Computed properties of Mo3ReS8 (Imm2)

The starting structure is that of MoS2 (P6_3/mmc), with 1/4 of the Mo replaced by Re in one ordered arrangement.

PBE+D3(BJ): plane-wave DFT (VASP), gave the structure

Computing times, on virtual CPUs of a shared server
Method | k-points | One run
PBE+D3(BJ) (VASP) | 10×10×10 | 3.6 min on 8 CPUs
revTPSS (VASP) | 10×10×10 | 9 min on 12 CPUs
One run is the wall time to compute the 12-atom cell from scratch, at fixed geometry with those k-points, plus any analysis of its bands, orbitals and charges, which differs between methods.

The density of states is a broadened average over interpolated bands, and can be 20% or more from the value at the Fermi level itself. The formation energy's elemental references include the S8 molecule. The k-mesh alone can make changes of about 3% in the density of states, so its trend here is hardly resolved.

The crystal is orthorhombic (Imm2). Its primitive cell in POSCAR format:
Mo3ReS8
1.0
-3.1335 0 0
0 0 -5.4524
1.5667 -12.0492 -2.7262
S Mo Re
8 3 1
Direct
0.9371 0.7288 0.8742
0.3151 0.0176 0.6303
0.0629 0.6029 0.1258
0.1849 0.1487 0.3697
0.4325 0.2355 0.8649
0.8151 0.5184 0.6303
0.5675 0.1004 0.1351
0.6849 0.6479 0.3697
0.7499 0.9162 0.4999
0.2501 0.4161 0.5001
0 0.3158 0
0.5 0.8518 0

Property | PBE+D3(BJ)
Formation energy (eV/atom) | −0.855
Volume per atom (Å³) | 17.15
Density of states within 0.4 eV of E_F (states/eV per atom) | 0.24

It has no band gap in PBE+D3(BJ), and the states at the Fermi level are mainly Re d, Mo d and S p.